Crystal record: LaInAlGe2 (P3m1)

LaInAlGe2 was modelled from SrInAlGe2 (P3m1) by replacing Sr by La.

Structure relaxed by PBEsol in our DFT code. Relaxed separately: the machine-learned potential PET-OMAD-S.

Computing times, on virtual CPUs of a shared AMD EPYC server
Method | k-points | One run
PBEsol (our DFT code) | 10×10×5 | 30 s on 1 CPU
r2SCAN (our DFT code) | 10×10×5 | 47 s on 1 CPU
MS0 (VASP) | 10×10×5 | not given
HSE06 (our DFT code) | 8×8×4 | 77 s on 2 CPUs
PET-OMAD-S | n/a | under 1 s on 1 CPU
One run is the wall time to compute the 5-atom cell from scratch, at fixed geometry with those k-points, plus any analysis of its bands, orbitals and charges, which differs between methods.

PBEsol: This metal's shear constants change too much with the k-mesh or smearing to give. The plasma energy is the unscreened one, from the bands' slopes on the Fermi surface, which was sampled on a fine grid of its own, and not on the k-mesh. It is not the plasmon's energy, which is shifted by transitions between bands. Among metals that have been measured, Drude fits to optical data mostly come within 10% of such values for simple and noble metals. They are up to about 40% lower for transition metals and their compounds, and lower still for strongly correlated ones. The mean over directions is a root mean square, and can be far from the value in any one direction: here the values in the basal plane and along c differ by a factor of up to 3.1. The resistivity is only the part that phonons cause in a perfect, ordered crystal, by the Boltzmann equation with harmonic phonons and no thermal expansion. In tests, half of 74 compounds measured 1.1 to 2 times r2SCAN's value, or 1.2 to 2.1 times PBEsol's, in part from their defects. A quarter measured more, carbides often several times as much, and a few about a third less than was computed. The mean over directions is the inverse of the mean conductivity, and is near a polycrystal's value.

Property | PBEsol | PET-OMAD-S
Formation energy (eV/atom) | −0.410 | −0.414
Volume per atom (Å³) | 23.72 | 23.72
Resistivity from phonons at 300 K (mean over directions), in μΩ cm | 37.2 | n/a
Drude plasma energy (mean over directions), in eV | 3.90 | n/a

It has no band gap in PBEsol. It has none in HSE06 either.

At 0 K, PBEsol finds no imaginary vibration in a supercell of 160 atoms, though PET-OMAD-S finds a vibration that is very soft or unstable.

The crystal is trigonal (P3m1). Its primitive cell in POSCAR format:
LaInAlGe2
1.0
4.4584 0 0
-2.2292 3.8611 0
0 0 6.8886
Al Ge La In
1 2 1 1
Direct
0.6667 0.3333 0.6489
0.3333 0.6667 0.7469
0.6667 0.3333 0.262
0 0 0.9976
0.3333 0.6667 0.3566